Relaxed structures from a DFT study of interstitial Li in Si3N4 (P31c)

They can include metastable forms and reference structures, such as a clean host or a free molecule. Learned potentials proposed many of the starting structures, and made any amorphous part.

A periodic cell (LiN48Si36, charge +1), relaxed in r2SCAN:
85
Lattice="3.8763 -6.7139 5.6197 -7.7525 0 5.6197 -3.8763 -6.7139 -5.6197" pbc="T T T"
N -3.874 -6.716 -3.978
N -2.631 -8.861 -2.584
N -6.327 -6.701 -2.594
N -2.621 -4.611 -2.599
N -1.695 -11.118 -1.284
N -5.028 -9.344 -1.281
N -8.781 -6.398 -1.28
N -1.03 -6.405 -1.284
N -5.561 -4.403 -1.283
N -1.165 -2.615 -1.284
Si -3.561 -8.419 -1.17
N -3.876 -6.72 -1.168
Si -5.504 -6.136 -1.173
Si -2.567 -5.591 -1.167
Si -1.363 -9.994 -0.005
Si -6.188 -9.611 -0.017
Si -7.969 -7.269 -0.016
Si -0.223 -7.257 -0.006
Si -5.228 -3.276 -0.003
Si -2.307 -2.891 -0.004
N -2.634 -8.834 0.217
N -6.331 -6.737 0.213
N -2.669 -4.58 0.217
N -1.142 -10.788 1.529
N -1.019 -7.051 1.529
N -5.042 -4.103 1.529
N -1.684 -2.317 1.528
Si 0.316 -11.728 1.641
N -5.638 -9.03 1.558
Si -10.325 -7.847 1.635
Si -2.562 -7.843 1.641
Si -5.509 -7.283 1.635
N -8.747 -7.085 1.559
N -3.879 -6.721 1.643
Si -3.568 -5.015 1.638
Si -1.631 -0.584 1.637
N -3.86 -11.204 2.474
N -7.754 -4.457 2.476
N -0.021 -4.488 2.477
Si -4.089 -12.891 2.803
Si -2.294 -10.539 2.808
Si -5.187 -10.17 2.804
Si -0.229 -6.177 2.807
Si -7.986 -6.124 2.805
Si 1.538 -3.856 2.805
Si -6.179 -3.81 2.804
Si -9.114 -3.432 2.807
Si -1.368 -3.447 2.802
N -6.521 -11.275 3.035
Li -7.754 -8.962 3.005
N -2.683 -8.858 3.021
N -6.361 -6.724 3.036
N 1.422 -6.679 3.02
N -2.641 -4.605 3.026
N -6.544 -2.129 3.027
N -5.034 -9.339 4.335
N -1.034 -6.416 4.337
N -5.578 -4.407 4.339
Si -6.439 -12.303 4.45
Si -5.512 -6.14 4.45
Si -2.564 -5.599 4.446
Si -7.445 -1.699 4.447
Si -3.561 -8.415 4.452
N -3.884 -6.717 4.451
Si 2.244 -6.141 4.452
N -7.755 -8.955 5.198
N -0.003 -8.954 5.307
N -3.877 -2.24 5.277
Si -6.175 -9.612 5.613
Si -0.225 -7.268 5.617
Si -5.23 -3.269 5.603
N -6.544 -11.293 5.835
N -2.634 -8.831 5.836
N -6.336 -6.737 5.835
N 1.42 -6.737 5.836
N -2.669 -4.582 5.832
N -6.512 -2.119 5.832
N -5.599 -9.025 7.148
N -1.034 -7.016 7.148
N -5.002 -4.035 7.179
Si -2.561 -7.836 7.258
Si -5.513 -7.292 7.26
N -3.882 -6.712 7.262
Si -3.554 -5.02 7.255
N -3.877 -6.71 10.071

A periodic cell (LiN48Si36, charge -1), relaxed in r2SCAN:
85
Lattice="3.8763 -6.7139 5.6197 -7.7525 0 5.6197 -3.8763 -6.7139 -5.6197" pbc="T T T"
N -3.896 -6.706 -3.981
N -2.697 -8.813 -2.587
N -6.334 -6.714 -2.607
N -2.646 -4.624 -2.609
N -1.737 -11.119 -1.268
N -5.035 -9.326 -1.313
N -8.795 -6.409 -1.311
N -1.029 -6.414 -1.293
N -5.568 -4.411 -1.299
N -1.163 -2.644 -1.303
Si -3.586 -8.4 -1.168
N -3.887 -6.71 -1.172
Si -5.516 -6.142 -1.181
Si -2.559 -5.608 -1.184
Si -1.371 -9.992 -0.01
Si -6.164 -9.623 -0.025
Si -7.971 -7.257 -0.026
Si -0.184 -7.265 -0.046
Si -5.234 -3.298 -0.007
Si -2.304 -2.912 -0.021
N -2.642 -8.834 0.203
N -6.33 -6.732 0.198
N -2.668 -4.595 0.201
N -1.148 -10.788 1.519
N -5.592 -9.044 1.523
N -1.007 -7.057 1.5
N -8.783 -7.047 1.523
N -5.036 -4.115 1.533
N -1.68 -2.327 1.507
Si 0.312 -11.73 1.611
Si -10.331 -7.814 1.624
Si -2.561 -7.842 1.629
N -3.876 -6.73 1.623
Si -3.566 -5.037 1.631
Si -1.635 -0.593 1.63
Si -5.533 -7.285 1.674
N -3.861 -11.222 2.451
N -7.761 -4.502 2.461
N 0.019 -4.485 2.457
Si -4.103 -12.903 2.779
Si -2.307 -10.544 2.794
Si -5.243 -10.234 2.751
Si -7.916 -6.189 2.805
Si -0.192 -6.186 2.768
Si -6.196 -3.87 2.816
Si 1.551 -3.781 2.827
Si -9.108 -3.492 2.795
Si -1.343 -3.45 2.782
N -6.568 -11.334 2.931
Li -7.655 -9.072 2.944
N -2.66 -8.864 3.006
N -6.377 -6.794 3.022
N 1.43 -6.721 3.037
N -2.599 -4.623 2.989
N -6.538 -2.174 3.018
N -5.03 -9.387 4.304
N -0.966 -6.432 4.302
Si -6.47 -12.301 4.36
Si -3.572 -8.423 4.422
N -3.787 -6.727 4.428
Si 2.24 -6.141 4.447
Si -2.477 -5.612 4.418
N -5.639 -4.329 4.374
Si -7.446 -1.706 4.419
Si -5.148 -5.824 5.092
N -7.762 -8.974 5.181
N 0 -8.979 5.294
N -3.854 -2.228 5.263
Si -6.176 -9.637 5.577
Si -0.21 -7.29 5.599
Si -5.234 -3.203 5.63
N -6.568 -11.315 5.789
N -2.64 -8.866 5.818
N 1.424 -6.751 5.83
N -2.508 -4.594 5.801
N -6.529 -2.071 5.82
N -6.321 -6.81 5.896
Si -3.788 -5.102 6.934
N -5.622 -9.103 7.144
N -1.022 -7.065 7.127
Si -2.554 -7.883 7.255
Si -5.511 -7.39 7.308
N -3.882 -6.832 7.342
N -4.943 -3.763 7.295
N -3.896 -6.723 10.068

A periodic cell (LiN48Si36, atomic moments summing to 0.4 μB), relaxed in r2SCAN:
85
Lattice="3.8763 -6.7139 5.6197 -7.7525 0 5.6197 -3.8763 -6.7139 -5.6197" pbc="T T T"
N -3.868 -6.722 -3.983
N -2.663 -8.841 -2.583
N -6.322 -6.715 -2.595
N -2.635 -4.614 -2.607
N -1.718 -11.128 -1.276
N -5.029 -9.326 -1.294
N -8.781 -6.413 -1.288
N -1.023 -6.407 -1.286
N -5.561 -4.416 -1.295
N -1.152 -2.637 -1.295
Si -3.57 -8.407 -1.169
N -3.875 -6.714 -1.167
Si -5.507 -6.146 -1.166
Si -2.559 -5.596 -1.179
Si -1.37 -10.006 -0.008
Si -6.162 -9.617 -0.012
Si -7.964 -7.284 -0.012
Si -0.217 -7.274 -0.017
Si -5.221 -3.285 -0.021
Si -2.295 -2.903 -0.013
N -2.636 -8.839 0.209
N -6.327 -6.739 0.226
N -2.66 -4.589 0.209
N -1.144 -10.806 1.519
N -1.018 -7.06 1.52
N -5.037 -4.106 1.51
N -1.678 -2.326 1.52
Si 0.321 -11.737 1.62
N -5.625 -9.022 1.563
Si -2.56 -7.851 1.636
Si -10.308 -7.845 1.628
N -8.727 -7.09 1.571
N -3.869 -6.724 1.63
Si -3.563 -5.021 1.633
Si -1.623 -0.594 1.634
Si -5.507 -7.27 1.678
N -7.767 -4.477 2.437
N -3.865 -11.225 2.467
N -0.011 -4.49 2.477
Si -4.092 -12.911 2.794
Si -2.299 -10.56 2.794
Si -5.217 -10.211 2.778
Si -0.213 -6.187 2.792
Si -7.928 -6.144 2.824
Si -6.202 -3.813 2.766
Si 1.534 -3.824 2.822
Si -9.114 -3.455 2.792
Si -1.361 -3.45 2.801
N -6.555 -11.319 2.962
Li -7.726 -9.076 2.964
N -2.666 -8.882 3.002
N 1.427 -6.705 3.02
N -2.632 -4.609 3.018
N -6.553 -2.134 2.999
N -6.295 -6.68 3.093
N -5.033 -9.373 4.316
N -1.004 -6.428 4.321
N -5.64 -4.341 4.305
Si -6.451 -12.311 4.397
Si -3.557 -8.438 4.424
N -3.824 -6.748 4.406
Si 2.245 -6.151 4.442
Si -2.531 -5.61 4.44
Si -7.432 -1.71 4.43
Si -5.403 -6.03 4.607
N -7.763 -8.976 5.188
N 0.01 -8.968 5.291
N -3.86 -2.256 5.283
Si -6.174 -9.629 5.596
Si -0.21 -7.28 5.605
Si -5.221 -3.289 5.606
N -6.549 -11.312 5.805
N -2.63 -8.852 5.815
N 1.432 -6.749 5.832
N -2.542 -4.589 5.828
N -6.493 -2.1 5.818
N -6.348 -6.77 5.854
N -5.608 -9.052 7.138
N -1.021 -7.045 7.135
Si -3.647 -5.054 7.099
Si -2.56 -7.85 7.236
N -4.99 -3.923 7.241
Si -5.512 -7.32 7.257
N -3.882 -6.762 7.272
N -3.882 -6.723 10.061

A periodic cell (LiN48Si36, charge +1), relaxed in r2SCAN:
85
Lattice="3.8763 -6.7139 5.6197 -7.7525 0 5.6197 -3.8763 -6.7139 -5.6197" pbc="T T T"
N -3.869 -6.724 -3.963
N -2.663 -8.864 -2.579
N -6.329 -6.709 -2.583
N -2.63 -4.609 -2.576
N -1.679 -11.129 -1.267
N -5.035 -9.343 -1.267
N -1.02 -6.401 -1.267
N -1.143 -2.649 -1.264
Si -3.562 -8.43 -1.158
N -3.876 -6.725 -1.153
N -8.742 -6.363 -1.232
Si -5.506 -6.161 -1.161
Si -2.56 -5.6 -1.152
N -5.623 -4.417 -1.244
Si -1.364 -9.998 0.007
Si -6.171 -9.636 0.009
Si -7.98 -7.332 0.011
Si -0.226 -7.27 0.012
Si -5.194 -3.279 0.01
Si -2.294 -2.904 0.014
N -2.637 -8.842 0.231
N -6.359 -6.721 0.239
Li -7.892 -4.612 0.209
N -2.676 -4.587 0.229
N -1.143 -10.818 1.54
N -5.573 -9.038 1.543
N -8.778 -7.031 1.539
N -1.03 -7.028 1.54
N -5.033 -4.109 1.541
N -1.68 -2.327 1.543
Si 0.325 -11.739 1.655
Si -10.312 -7.852 1.658
Si -2.56 -7.846 1.651
Si -5.509 -7.305 1.653
N -3.881 -6.728 1.654
Si -3.558 -5.029 1.657
Si -1.623 -0.593 1.651
N -7.755 -4.489 2.419
N -3.872 -11.204 2.488
N 0.002 -4.488 2.51
Si -4.09 -12.89 2.809
Si -2.301 -10.55 2.807
Si -5.225 -10.174 2.806
Si -7.97 -6.188 2.825
Si -0.221 -6.176 2.82
Si -6.172 -3.832 2.818
Si 1.575 -3.84 2.821
Si -1.349 -3.454 2.821
Si -9.112 -3.447 2.824
N -6.503 -11.33 3.035
N -2.665 -8.865 3.035
N -6.331 -6.712 3.042
N 1.424 -6.706 3.038
N -2.628 -4.613 3.041
N -6.542 -2.151 3.042
N -5.004 -9.399 4.375
N -1.028 -6.43 4.351
N -5.59 -4.421 4.351
Si -6.447 -12.315 4.455
Si -3.549 -8.426 4.459
N -3.877 -6.733 4.465
Si -5.507 -6.154 4.465
Si 2.247 -6.148 4.461
Si -2.556 -5.61 4.461
Si -7.433 -1.717 4.467
N -7.77 -8.959 5.299
N 0.014 -8.959 5.305
N -3.871 -2.28 5.303
Si -6.208 -9.584 5.627
Si -0.212 -7.272 5.629
Si -5.232 -3.302 5.631
N -6.327 -6.766 5.845
N -6.49 -2.119 5.846
N -6.481 -11.299 5.862
N -2.638 -8.874 5.857
N 1.428 -6.746 5.85
N -2.658 -4.603 5.851
N -5.567 -9.041 7.16
N -1.027 -7.044 7.165
N -5.036 -4.117 7.161
Si -2.56 -7.855 7.273
Si -5.504 -7.303 7.276
N -3.873 -6.734 7.276
Si -3.563 -5.033 7.269
N -3.871 -6.728 10.09

A periodic cell (LiN96Si72, charge +1), relaxed in r2SCAN:
169
Lattice="0 13.4278 0 11.6288 6.7139 0 -3.8763 6.7139 -11.2395" pbc="T T T"
Si -2.294 10.531 -11.235
Si 6.39 16.863 -11.235
Si 7.532 19.604 -11.235
N -2.672 8.853 -11.024
N 1.245 11.314 -11.024
N -2.454 13.401 -11.024
N 5.3 13.407 -11.024
N 1.207 15.565 -11.024
N -2.629 18.029 -11.023
N 5.126 18.03 -11.024
N 1.423 20.118 -11.024
N 5.085 22.276 -11.024
N 2.717 9.333 -9.71
N -1.711 11.114 -9.706
N 2.849 13.123 -9.71
N -1.161 16.045 -9.708
N 6.605 16.066 -9.705
N 2.191 17.828 -9.708
N -1.029 19.839 -9.708
N 6.736 19.816 -9.706
N 6.065 24.541 -9.71
Si 1.318 12.307 -9.598
Si 6.123 12.847 -9.598
Si -1.63 12.851 -9.594
N -0.001 13.427 -9.596
N 7.753 13.43 -9.596
Si 0.314 15.13 -9.598
Si 8.068 15.128 -9.594
Si -2.559 19.019 -9.598
Si 5.192 19.018 -9.594
Si 2.245 19.563 -9.598
N 3.878 20.141 -9.596
Si 4.189 21.844 -9.598
N -0.003 8.954 -8.744
N 3.88 15.668 -8.744
N 7.753 22.376 -8.744
Si -0.221 7.267 -8.431
Si 1.571 9.606 -8.434
Si -1.355 9.986 -8.426
Si 3.658 13.979 -8.434
Si -2.305 16.317 -8.431
Si 5.449 16.322 -8.426
Si 2.527 16.7 -8.431
Si 7.535 20.69 -8.427
Si 6.401 23.413 -8.434
N -2.632 8.826 -8.21
N 1.204 11.293 -8.215
N -2.45 13.45 -8.21
N 5.302 13.454 -8.215
N 1.246 15.543 -8.211
N -2.666 18.006 -8.211
N 5.084 18.009 -8.21
N 1.422 20.163 -8.212
N 5.125 22.251 -8.215
N -1.028 7.022 -6.892
N 2.186 9.03 -6.901
N -1.162 10.811 -6.898
N 6.592 10.807 -6.902
N 2.851 13.734 -6.902
N -1.69 15.741 -6.892
N 6.067 15.743 -6.898
N 2.718 17.522 -6.892
N 6.725 20.445 -6.898
Si 2.249 7.298 -6.794
Si 0.313 11.725 -6.789
Si 8.061 11.727 -6.794
N 0.001 13.427 -6.783
N 7.751 13.428 -6.783
Si -1.628 14.005 -6.787
Si 6.121 14.008 -6.789
Si 1.32 14.545 -6.794
Si 9.066 14.549 -6.787
Si 4.191 18.444 -6.787
N 3.877 20.144 -6.783
Si 5.195 21.265 -6.789
N 3.876 11.19 -5.929
N 0 17.904 -5.942
N 7.753 17.904 -5.931
Si -0.214 6.163 -5.631
Si 2.524 10.155 -5.625
Si 5.449 10.537 -5.625
Si 3.656 12.878 -5.625
Si -1.353 16.875 -5.631
Si 6.401 16.869 -5.621
Si 1.568 17.246 -5.631
Si 9.325 17.251 -5.621
Si 7.532 19.592 -5.622
N 1.424 6.695 -5.404
N 5.085 8.849 -5.402
N 1.245 11.314 -5.402
N 8.996 11.314 -5.403
N 5.3 13.407 -5.402
N 1.21 15.561 -5.403
N 8.969 15.56 -5.399
N 5.115 18.022 -5.4
N 9.174 20.129 -5.4
N -1.128 2.677 -4.056
N -0.994 6.353 -4.057
N 2.714 9.33 -4.092
N 6.069 11.114 -4.092
N 2.846 13.127 -4.092
N 6.599 16.048 -4.088
N 2.123 17.827 -4.057
N 9.938 17.833 -4.089
N 6.722 19.831 -4.089
Si 2.247 6.146 -3.984
N 3.872 6.71 -3.973
Si 4.189 8.415 -3.982
Si 1.317 12.307 -3.982
Si 9.06 12.301 -3.983
Si 6.123 12.848 -3.982
N -0.001 13.434 -3.973
N 7.758 13.426 -3.973
Si 0.323 15.123 -3.983
Si 8.069 15.131 -3.98
Si 5.193 19.016 -3.98
Si 9.996 19.564 -3.98
N 7.734 8.947 -3.136
N 0.005 8.97 -3.136
N 3.89 15.653 -3.136
Si -0.227 7.307 -2.809
Si 7.523 7.256 -2.812
Si 1.581 9.619 -2.814
Si 9.291 9.578 -2.809
Si 6.385 9.988 -2.814
Si 3.663 13.964 -2.814
Si 5.461 16.316 -2.812
Si 2.566 16.686 -2.809
Si 10.274 16.713 -2.812
Li 0.001 4.47 -2.599
N 1.396 6.703 -2.583
N 5.114 8.827 -2.593
N 1.212 11.299 -2.593
N 9.003 11.285 -2.583
N 5.303 13.444 -2.594
N 9.01 15.535 -2.598
N 1.23 15.583 -2.582
N 5.073 18 -2.598
N 9.176 20.178 -2.598
N 2.719 4.091 -1.279
N 6.721 7.018 -1.28
N 2.181 9.025 -1.282
N 9.936 9.028 -1.279
N 6.599 10.804 -1.283
N 2.849 13.742 -1.283
N 10.603 13.737 -1.28
N 6.067 15.74 -1.28
N 10.47 17.526 -1.28
Si 4.195 5.017 -1.167
N 3.872 6.715 -1.167
Si 2.245 7.294 -1.167
Si 10 7.287 -1.168
Si 5.191 7.838 -1.167
Si 0.316 11.728 -1.167
Si 8.066 11.726 -1.167
N 0.003 13.432 -1.168
N 7.755 13.424 -1.167
Si 6.122 14.004 -1.168
Si 1.318 14.551 -1.166
Si 9.064 14.552 -1.167
N 0 4.476 -0.405
N 3.876 11.19 -0.317
N 7.753 17.904 -0.315
Si 7.531 6.163 -0.001
Si 2.526 10.154 0
Si 5.449 10.539 -0.001
Si 3.654 12.878 -0.001
Si 6.402 16.868 -0.001
Si 9.325 17.252 -0.001

A periodic cell (LiN96Si72, charge -1), relaxed in r2SCAN:
169
Lattice="0 13.4278 0 11.6288 6.7139 0 -3.8763 6.7139 -11.2395" pbc="T T T"
Si -2.281 10.54 -11.237
Si -1.352 16.869 -11.229
Si 6.395 16.881 -11.225
Si 1.556 17.255 -11.238
Si 7.546 19.608 -11.219
N -2.669 8.857 -11.043
N 1.248 11.318 -11.029
N -2.441 13.393 -11.015
N 5.299 13.418 -11.019
N 1.192 15.571 -11.025
N -2.629 18.033 -11.025
N 5.123 18.044 -11.011
N 1.411 20.131 -11.022
N 5.092 22.285 -11.017
N 2.719 9.335 -9.716
N -1.699 11.124 -9.704
N 2.857 13.127 -9.718
N -1.16 16.059 -9.695
N 6.617 16.079 -9.7
N 2.19 17.84 -9.718
N -1.028 19.846 -9.707
N 6.744 19.831 -9.694
N 6.062 24.552 -9.709
Si 1.315 12.313 -9.6
Si 6.137 12.856 -9.607
N 0.009 13.431 -9.608
N 7.759 13.444 -9.606
Si 0.306 15.126 -9.587
Si 8.085 15.139 -9.612
Si -2.562 19.029 -9.605
Si 5.21 19.04 -9.586
Si 2.245 19.574 -9.6
N 3.879 20.15 -9.587
Si 4.193 21.852 -9.592
Si -1.647 12.884 -9.519
N 3.897 15.681 -8.763
N 7.727 22.382 -8.771
N 0.003 8.958 -8.745
Si 3.686 13.986 -8.458
Si -0.219 7.273 -8.43
Si 1.576 9.609 -8.435
Si -1.346 10.003 -8.427
Si -2.338 16.302 -8.431
Si 5.462 16.334 -8.427
Si 2.542 16.716 -8.443
Si 7.619 20.68 -8.404
Si 6.4 23.417 -8.435
N -2.619 8.832 -8.218
N 1.22 11.289 -8.221
N -2.413 13.504 -8.175
N 5.324 13.464 -8.228
N 1.28 15.546 -8.234
N -2.693 18.017 -8.235
N 5.101 18.019 -8.209
N 1.425 20.169 -8.21
N 5.11 22.273 -8.204
N -1.019 7.03 -6.889
N 2.197 9.029 -6.904
N -1.142 10.807 -6.89
N 6.598 10.813 -6.898
N 2.922 13.729 -6.925
N 6.06 15.75 -6.895
N -1.776 15.864 -6.871
N 2.732 17.549 -6.915
N 6.738 20.458 -6.896
Si 2.258 7.3 -6.79
Si 0.327 11.745 -6.794
Si 8.063 11.746 -6.808
N 0.11 13.432 -6.816
N 7.752 13.446 -6.797
Si 6.127 14.017 -6.794
Si 1.41 14.55 -6.813
Si 9.073 14.558 -6.793
Si 4.202 18.455 -6.791
N 3.889 20.154 -6.782
Si 5.215 21.269 -6.791
Si -1.312 14.314 -6.24
N 3.888 11.18 -5.932
N 0.033 17.92 -5.945
N 7.754 17.9 -5.945
Si -0.201 6.17 -5.621
Si 2.529 10.151 -5.621
Si 5.459 10.536 -5.621
Si 3.674 12.869 -5.63
Si 6.405 16.878 -5.623
Si -1.362 16.953 -5.604
Si 1.603 17.239 -5.629
Si 9.329 17.258 -5.627
Si 7.569 19.598 -5.643
N 1.434 6.717 -5.394
N 5.102 8.849 -5.398
N 1.252 11.296 -5.401
N 8.993 11.396 -5.409
N 5.315 13.402 -5.408
N 1.378 15.561 -5.422
N 8.965 15.564 -5.404
N 5.12 18.029 -5.402
N 9.185 20.072 -5.334
Si 0.037 15.031 -4.382
N -0.997 6.378 -4.056
N 2.724 9.324 -4.085
N 6.071 11.12 -4.086
N 2.862 13.103 -4.102
N 6.599 16.061 -4.088
N 2.149 17.838 -4.065
N 9.912 17.78 -4.064
N 6.735 19.837 -4.099
Si 2.257 6.144 -3.977
N 3.885 6.715 -3.973
Si 4.201 8.415 -3.982
Si 1.329 12.288 -3.97
Si 9.058 12.336 -3.967
Si 6.125 12.856 -3.976
N 7.748 13.453 -3.963
Si 8.069 15.147 -3.978
Si 5.209 19.023 -3.982
N -1.1 2.932 -3.95
N -0.007 13.335 -3.887
Si 9.989 19.497 -3.919
N 0.017 8.95 -3.112
N 7.748 8.959 -3.123
N 3.891 15.655 -3.149
Si -0.212 7.279 -2.792
Si 7.534 7.262 -2.817
Si 1.593 9.602 -2.797
Si 9.286 9.649 -2.779
Si 6.393 9.994 -2.806
Si 3.649 13.972 -2.826
Si 5.448 16.325 -2.818
Si 2.512 16.636 -2.838
Si 10.286 16.682 -2.796
Li 0.078 4.107 -2.621
N 1.418 6.71 -2.576
N 5.12 8.832 -2.59
N 1.243 11.278 -2.575
N 8.926 11.335 -2.563
N 5.297 13.448 -2.591
N 9.009 15.526 -2.585
N 1.176 15.578 -2.648
N 5.091 18.009 -2.599
N 9.168 20.161 -2.562
N 2.719 4.084 -1.3
N 6.724 7.029 -1.281
N 2.194 9.016 -1.266
N 9.911 9.048 -1.258
N 6.583 10.813 -1.27
N 2.832 13.745 -1.298
N 10.605 13.738 -1.265
N 6.06 15.751 -1.284
N 10.481 17.521 -1.276
Si 4.188 5.007 -1.178
N 3.879 6.71 -1.174
Si 10.003 7.306 -1.161
Si 5.19 7.838 -1.164
Si 0.325 11.74 -1.173
N -0.005 13.437 -1.152
Si 6.109 14.02 -1.167
Si 9.067 14.549 -1.154
Si 1.289 14.593 -1.243
Si 2.251 7.282 -1.147
Si 8.04 11.748 -1.139
N 7.738 13.444 -1.142
N 0.002 4.483 -0.395
N 3.868 11.202 -0.312
N 7.758 17.908 -0.322
Si 7.535 6.169 -0.009
Si 3.637 12.895 -0.011
Si 6.403 16.877 -0.005
Si 9.331 17.259 0

A periodic cell (LiN48Si36, charge -1), relaxed in r2SCAN:
85
Lattice="3.8763 -6.7139 5.6197 -7.7525 0 5.6197 -3.8763 -6.7139 -5.6197" pbc="T T T"
N -3.879 -6.716 -3.965
N -2.671 -8.864 -2.58
N -6.345 -6.699 -2.58
N -2.613 -4.633 -2.542
N -1.683 -11.125 -1.253
N -8.763 -6.368 -1.26
N -5.613 -4.377 -1.271
N -5.045 -9.421 -1.25
Si -3.592 -8.471 -1.159
N -3.943 -6.795 -1.18
N -0.887 -6.37 -1.224
Si -5.509 -6.121 -1.17
N -1.149 -2.624 -1.25
Si -2.457 -6.059 -0.569
Si -1.311 -9.997 0.029
Si -6.231 -9.571 0.012
Si -7.982 -7.235 0.028
Si -5.234 -3.261 0.001
Si -2.301 -2.941 0.002
Si -0.153 -7.266 0.055
N -2.75 -9.057 0.242
N -6.344 -6.72 0.225
Li -3.881 -10.999 0.309
N -2.692 -4.58 0.32
Si -2.513 -7.62 1.341
N -5.596 -9.008 1.54
N -1.694 -2.32 1.547
N -1.142 -10.819 1.553
N -8.784 -7.011 1.56
N -5.059 -4.031 1.56
Si 0.357 -11.719 1.733
Si -10.318 -7.821 1.671
Si -5.528 -7.262 1.666
N -0.827 -7.166 1.669
N -3.95 -6.653 1.735
Si -3.621 -4.97 1.717
Si -1.62 -0.581 1.667
N -3.874 -11.166 2.423
N 0.01 -4.497 2.519
N -7.751 -4.441 2.487
Si -4.088 -12.863 2.827
Si -2.287 -10.442 2.799
Si -5.228 -10.12 2.829
Si -7.994 -6.108 2.839
Si -6.204 -3.795 2.829
Si 1.581 -3.832 2.824
Si -1.36 -3.469 2.804
N -2.687 -8.772 2.943
Si -0.151 -6.198 2.864
Si -9.161 -3.486 2.851
N -6.345 -6.666 3.042
N -6.497 -11.296 3.053
N 1.498 -6.675 3.067
N -2.651 -4.584 3.08
N -6.528 -2.107 3.052
N -5.008 -9.327 4.358
Si -3.524 -8.381 4.392
N -0.968 -6.328 4.418
N -5.574 -4.387 4.359
Si -6.424 -12.285 4.485
N -3.861 -6.685 4.487
Si -5.501 -6.128 4.458
Si 2.292 -6.139 4.486
Si -2.55 -5.582 4.479
Si -7.44 -1.703 4.471
N -7.738 -8.955 5.311
N 0.014 -8.958 5.309
N -3.908 -2.217 5.312
Si -0.203 -7.291 5.65
Si -5.248 -3.265 5.637
Si -6.158 -9.6 5.652
N -2.608 -8.782 5.817
N -6.544 -11.284 5.859
N -6.26 -6.748 5.861
N 1.424 -6.707 5.868
N -2.626 -4.563 5.879
N -6.515 -2.11 5.865
N -5.546 -9.025 7.182
N -1.011 -7.014 7.173
N -5.019 -4.083 7.169
Si -2.547 -7.83 7.269
Si -5.467 -7.304 7.289
N -3.844 -6.699 7.295
Si -3.548 -5.003 7.291
N -3.844 -6.711 10.106

A periodic cell (LiN48Si36, charge -1), relaxed in r2SCAN:
85
Lattice="3.8763 -6.7139 5.6197 -7.7525 0 5.6197 -3.8763 -6.7139 -5.6197" pbc="T T T"
N -3.853 -6.745 -3.935
N -2.599 -8.878 -2.559
N -6.281 -6.718 -2.56
N -2.621 -4.682 -2.547
N -1.655 -11.135 -1.258
N -4.997 -9.35 -1.255
N -8.742 -6.4 -1.251
N -1.025 -6.436 -1.265
N -5.538 -4.404 -1.244
N -1.125 -2.657 -1.221
Si -3.527 -8.437 -1.135
N -3.86 -6.745 -1.127
Si -5.474 -6.132 -1.143
Si -2.552 -5.63 -1.118
Si -1.356 -10.007 0.038
Si -6.139 -9.613 0.025
Si -7.937 -7.267 0.015
Si -0.21 -7.237 0.05
Si -5.228 -3.245 0.008
Si -2.284 -2.908 0.039
N -2.616 -8.836 0.245
N -6.303 -6.735 0.245
N -2.645 -4.597 0.251
N -1.131 -10.814 1.566
N -5.586 -9.021 1.596
N -8.729 -7.076 1.584
N -1.018 -7.042 1.563
N -5.022 -4.088 1.551
N -1.661 -2.33 1.565
Si 0.312 -11.753 1.678
Si -10.298 -7.858 1.671
Si -2.551 -7.881 1.738
Si -5.469 -7.277 1.67
N -3.857 -6.711 1.664
Si -3.55 -5.017 1.674
Si -1.608 -0.595 1.653
N -3.807 -11.216 2.508
N 0.021 -4.499 2.504
N -7.756 -4.441 2.514
Si -4.028 -12.88 2.839
Si -0.123 -6.221 2.807
Si -7.98 -6.109 2.833
Si 1.586 -3.883 2.828
Si -6.171 -3.785 2.813
Si -1.324 -3.466 2.833
Si -2.276 -10.459 2.861
Si -5.095 -10.15 2.863
N 1.529 -6.706 2.948
Si -9.161 -3.462 2.878
N -6.456 -11.258 3.069
N -2.693 -8.857 3.066
Li -7.653 -8.818 3.139
N -6.356 -6.712 3.05
N -2.614 -4.59 3.051
N -6.502 -2.116 3.085
N -5.577 -4.352 4.345
N -5.067 -9.423 4.415
N -0.974 -6.401 4.354
Si 2.279 -6.181 4.398
Si -6.413 -12.309 4.462
N -3.903 -6.618 4.459
Si -5.527 -6.069 4.469
Si -2.529 -5.608 4.46
Si -7.422 -1.71 4.487
Si -4.002 -8.249 5.126
N -7.754 -8.949 5.248
N 0.033 -8.963 5.332
N -3.838 -2.237 5.323
Si -0.177 -7.268 5.624
Si -5.197 -3.265 5.633
Si -6.208 -9.662 5.692
N 1.476 -6.759 5.83
N -6.56 -11.345 5.87
N -2.572 -8.795 5.939
N -6.396 -6.592 5.85
N -2.606 -4.575 5.859
N -6.479 -2.12 5.871
Si -5.295 -7.447 6.972
N -0.927 -7.03 7.191
N -4.961 -4.045 7.19
N -5.814 -9.128 7.295
Si -2.458 -7.799 7.347
Si -3.486 -4.997 7.297
N -3.742 -6.659 7.385
N -3.836 -6.731 10.113
